Relaxed structures from a DFT study of Pd on Ge's site in Ge (Fd-3m)

They can include metastable forms and reference structures, such as a clean host or a free molecule. Learned potentials proposed many of the starting structures, and made any amorphous part.

A periodic cell (Ge53Pd, charge -1, atomic moments summing to 0.6 μB), relaxed in r2SCAN:
54
Lattice="8.5147 -8.5147 0 8.5147 0 8.5147 0 -8.5147 8.5147" pbc="T T T"
Ge 7.868 -6.51 2.103
Ge 4.965 -3.553 2.12
Ge 2.051 -0.618 2.113
Ge 9.232 -10.621 3.528
Ge 6.388 -7.802 3.537
Ge 3.545 -4.966 3.551
Ge 7.797 -9.232 4.953
Ge 4.965 -6.394 4.956
Ge 10.655 -6.374 4.953
Ge 2.113 -3.56 4.964
Ge 7.81 -3.55 4.958
Ge 4.965 -0.716 4.957
Ge 9.289 -13.509 6.425
Ge 6.393 -10.65 6.391
Ge 12.063 -10.657 6.378
Ge 9.228 -7.804 6.371
Ge 3.548 -7.744 6.406
Ge 6.378 -4.963 6.379
Ge 7.825 -12.084 7.794
Ge 4.965 -9.211 7.784
Ge 10.642 -9.229 7.793
Ge 7.805 -6.386 7.793
Ge 13.479 -6.397 7.785
Ge 4.957 -3.557 7.808
Ge 10.631 -3.539 7.792
Ge 2.154 -6.411 7.923
Ge 7.759 -0.723 7.914
Pd 9.219 -16.338 9.141
Ge 6.421 -13.532 9.203
Ge 12.085 -13.467 9.194
Ge 9.227 -10.652 9.23
Ge 14.862 -10.674 9.202
Ge 3.508 -10.597 9.201
Ge 6.384 -7.803 9.23
Ge 12.062 -7.808 9.229
Ge 9.218 -4.959 9.23
Ge 10.651 -12.078 10.635
Ge 7.809 -9.223 10.639
Ge 13.48 -9.238 10.64
Ge 4.968 -6.371 10.639
Ge 10.634 -6.39 10.64
Ge 7.795 -3.532 10.639
Ge 12.055 -16.32 12.046
Ge 9.215 -13.516 12.03
Ge 14.922 -13.491 12.077
Ge 6.385 -10.652 12.058
Ge 12.043 -10.634 12.075
Ge 9.223 -7.807 12.084
Ge 13.486 -12.057 13.467
Ge 10.639 -9.212 13.523
Ge 7.819 -6.391 13.525
Ge 14.9 -16.365 14.916
Ge 12.065 -13.472 14.898
Ge 9.18 -10.628 14.931
